Relaxed structures: Li2Fe3TeO8

Hydrostatic pressure was applied to Li2Fe3TeO8. The atoms and the lattice relaxed at each pressure.

Li2Fe3TeO8 (P63mc), at 1.5 GPa, spin-polarized, relaxed in PBE (VASP):
{"group": "P6_3mc", "cell": {"a": 5.921, "c": 9.859}, "sites": [["Fe", "6c", 0.1703, 0.3406, 0.2134], ["Li", "2a", 0, 0, 0.4872], ["Li", "2b", "1/3", "2/3", 0.9103], ["O", "2a", 0, 0, 0.3013], ["O", "2b", "1/3", "2/3", 0.1101], ["O", "6c", 0.0339, 0.5169, 0.3491], ["O", "6c", 0.167, 0.334, 0.591], ["Te", "2b", "1/3", "2/3", 0.4844]]}

Li2Fe3TeO8 (P63mc), at 3 GPa, spin-polarized, relaxed in PBE (VASP):
{"group": "P6_3mc", "cell": {"a": 5.867, "c": 9.854}, "sites": [["Fe", "6c", 0.1702, 0.3404, 0.2131], ["Li", "2a", 0, 0, 0.487], ["Li", "2b", "1/3", "2/3", 0.9104], ["O", "2a", 0, 0, 0.3011], ["O", "2b", "1/3", "2/3", 0.1114], ["O", "6c", 0.0312, 0.5156, 0.3487], ["O", "6c", 0.1658, 0.3316, 0.5914], ["Te", "2b", "1/3", "2/3", 0.4839]]}

Li2Fe3TeO8 (P63mc), at 4.5 GPa, spin-polarized, relaxed in PBE (VASP):
{"group": "P6_3mc", "cell": {"a": 5.838, "c": 9.829}, "sites": [["Fe", "6c", 0.1704, 0.3409, 0.213], ["Li", "2a", 0, 0, 0.4869], ["Li", "2b", "1/3", "2/3", 0.9104], ["O", "2a", 0, 0, 0.3011], ["O", "2b", "1/3", "2/3", 0.1107], ["O", "6c", 0.0301, 0.5151, 0.349], ["O", "6c", 0.1657, 0.3313, 0.5915], ["Te", "2b", "1/3", "2/3", 0.484]]}
